Relaxed structures: AgGaSO

The O and S atoms of AgGaSO were arranged in different patterns on the sites that they share. All patterns used one cell of 16 atoms with 8 of these sites, and the atoms and the lattice relaxed.

AgGaSO (Pc), P1 order with 50% unlike pairs, relaxed in PBEsol (VASP):
{"group": "Pc", "cell": {"a": 6.152, "b": 7.504, "c": 5.892, "beta": 98.63}, "sites": [["Ag", "2a", 0.0263, 0.3867, 0.4762], ["Ag", "2a", 0.4319, 0.0708, 0.429], ["Ga", "2a", 0.5391, 0.355, 0.0227], ["Ga", "2a", 0.9718, 0.1011, 0.0132], ["O", "2a", 0.0555, 0.0818, 0.3293], ["O", "2a", 0.6774, 0.1541, 0.9343], ["S", "2a", 0.1767, 0.3252, 0.884], ["S", "2a", 0.6213, 0.3623, 0.4112]]}

AgGaSO (Pc), P1 order with 50% unlike pairs, relaxed in LDA (GPAW):
{"group": "Pc", "cell": {"a": 6.135, "b": 7.438, "c": 5.831, "beta": 98.6}, "sites": [["Ag", "2a", 0.016, 0.3917, 0.4704], ["Ag", "2a", 0.4316, 0.0594, 0.4209], ["Ga", "2a", 0.5383, 0.3585, 0.027], ["Ga", "2a", 0.9772, 0.1032, 0.0157], ["O", "2a", 0.0645, 0.0901, 0.3391], ["O", "2a", 0.678, 0.1536, 0.9314], ["S", "2a", 0.1765, 0.3269, 0.8758], ["S", "2a", 0.6179, 0.3547, 0.4197]]}
